Relaxed structures: Mo2Se3Te

A uniaxial stress strained Mo2Se3Te along [0001]. Positive strain is tensile. The atoms and the rest of the lattice relaxed, so that the only stress is the imposed one.

Mo2Se3Te (P3m1), relaxed in LDA (SIESTA):
{"group": "P3m1", "cell": {"a": 3.329, "c": 12.923}, "sites": [["Mo", "1b", "1/3", "2/3", 0.7454], ["Mo", "1c", "2/3", "1/3", 0.2612], ["Se", "1b", "1/3", "2/3", 0.3884], ["Se", "1c", "2/3", "1/3", 0.6168], ["Se", "1c", "2/3", "1/3", 0.8737], ["Te", "1b", "1/3", "2/3", 0.1144]]}

Mo2Se3Te (P3m1), -1.5% uniaxial strain along [0001], relaxed in PBE+D3(BJ) (VASP):
{"group": "P3m1", "cell": {"a": 3.335, "c": 12.773}, "sites": [["Mo", "1b", "1/3", "2/3", 0.746], ["Mo", "1c", "2/3", "1/3", 0.2608], ["Se", "1b", "1/3", "2/3", 0.3889], ["Se", "1c", "2/3", "1/3", 0.6165], ["Se", "1c", "2/3", "1/3", 0.8753], ["Te", "1b", "1/3", "2/3", 0.1126]]}

Mo2Se3Te (P3m1), -1.5% uniaxial strain along [0001], relaxed in LDA (SIESTA):
{"group": "P3m1", "cell": {"a": 3.333, "c": 12.727}, "sites": [["Mo", "1b", "1/3", "2/3", 0.7454], ["Mo", "1c", "2/3", "1/3", 0.2613], ["Se", "1b", "1/3", "2/3", 0.3901], ["Se", "1c", "2/3", "1/3", 0.6151], ["Se", "1c", "2/3", "1/3", 0.8753], ["Te", "1b", "1/3", "2/3", 0.1127]]}

Mo2Se3Te (P3m1), -0.75% uniaxial strain along [0001], relaxed in PBE+D3(BJ) (VASP):
{"group": "P3m1", "cell": {"a": 3.333, "c": 12.871}, "sites": [["Mo", "1b", "1/3", "2/3", 0.746], ["Mo", "1c", "2/3", "1/3", 0.2608], ["Se", "1b", "1/3", "2/3", 0.3881], ["Se", "1c", "2/3", "1/3", 0.6172], ["Se", "1c", "2/3", "1/3", 0.8744], ["Te", "1b", "1/3", "2/3", 0.1135]]}

Mo2Se3Te (P3m1), -0.75% uniaxial strain along [0001], relaxed in LDA (SIESTA):
{"group": "P3m1", "cell": {"a": 3.331, "c": 12.824}, "sites": [["Mo", "1b", "1/3", "2/3", 0.7454], ["Mo", "1c", "2/3", "1/3", 0.2613], ["Se", "1b", "1/3", "2/3", 0.3893], ["Se", "1c", "2/3", "1/3", 0.616], ["Se", "1c", "2/3", "1/3", 0.8746], ["Te", "1b", "1/3", "2/3", 0.1135]]}

Mo2Se3Te (P3m1), +0.75% uniaxial strain along [0001], relaxed in PBE+D3(BJ) (VASP):
{"group": "P3m1", "cell": {"a": 3.33, "c": 13.065}, "sites": [["Mo", "1b", "1/3", "2/3", 0.7461], ["Mo", "1c", "2/3", "1/3", 0.2606], ["Se", "1b", "1/3", "2/3", 0.3863], ["Se", "1c", "2/3", "1/3", 0.619], ["Se", "1c", "2/3", "1/3", 0.873], ["Te", "1b", "1/3", "2/3", 0.115]]}

Mo2Se3Te (P3m1), +0.75% uniaxial strain along [0001], relaxed in LDA (SIESTA):
{"group": "P3m1", "cell": {"a": 3.327, "c": 13.018}, "sites": [["Mo", "1b", "1/3", "2/3", 0.7457], ["Mo", "1c", "2/3", "1/3", 0.2609], ["Se", "1b", "1/3", "2/3", 0.3874], ["Se", "1c", "2/3", "1/3", 0.6178], ["Se", "1c", "2/3", "1/3", 0.8732], ["Te", "1b", "1/3", "2/3", 0.115]]}

Mo2Se3Te (P3m1), +1.5% uniaxial strain along [0001], relaxed in PBE+D3(BJ) (VASP):
{"group": "P3m1", "cell": {"a": 3.328, "c": 13.162}, "sites": [["Mo", "1b", "1/3", "2/3", 0.7462], ["Mo", "1c", "2/3", "1/3", 0.2605], ["Se", "1b", "1/3", "2/3", 0.3854], ["Se", "1c", "2/3", "1/3", 0.6199], ["Se", "1c", "2/3", "1/3", 0.8723], ["Te", "1b", "1/3", "2/3", 0.1158]]}

Mo2Se3Te (P3m1), +1.5% uniaxial strain along [0001], relaxed in LDA (SIESTA):
{"group": "P3m1", "cell": {"a": 3.326, "c": 13.115}, "sites": [["Mo", "1b", "1/3", "2/3", 0.7456], ["Mo", "1c", "2/3", "1/3", 0.261], ["Se", "1b", "1/3", "2/3", 0.3866], ["Se", "1c", "2/3", "1/3", 0.6185], ["Se", "1c", "2/3", "1/3", 0.8723], ["Te", "1b", "1/3", "2/3", 0.116]]}

Mo2Se3Te (P3m1), +1.5% uniaxial strain along [0001], other dimensions held, relaxed in PBE+D3(BJ) (VASP):
{"group": "P3m1", "cell": {"a": 3.331, "c": 13.162}, "sites": [["Mo", "1b", "1/3", "2/3", 0.7462], ["Mo", "1c", "2/3", "1/3", 0.2605], ["Se", "1b", "1/3", "2/3", 0.3853], ["Se", "1c", "2/3", "1/3", 0.6199], ["Se", "1c", "2/3", "1/3", 0.8722], ["Te", "1b", "1/3", "2/3", 0.1159]]}

Mo2Se3Te (P3m1), +1.5% uniaxial strain along [0001], other dimensions held, relaxed in LDA (SIESTA):
{"group": "P3m1", "cell": {"a": 3.329, "c": 13.115}, "sites": [["Mo", "1b", "1/3", "2/3", 0.7455], ["Mo", "1c", "2/3", "1/3", 0.261], ["Se", "1b", "1/3", "2/3", 0.3865], ["Se", "1c", "2/3", "1/3", 0.6186], ["Se", "1c", "2/3", "1/3", 0.8722], ["Te", "1b", "1/3", "2/3", 0.1161]]}
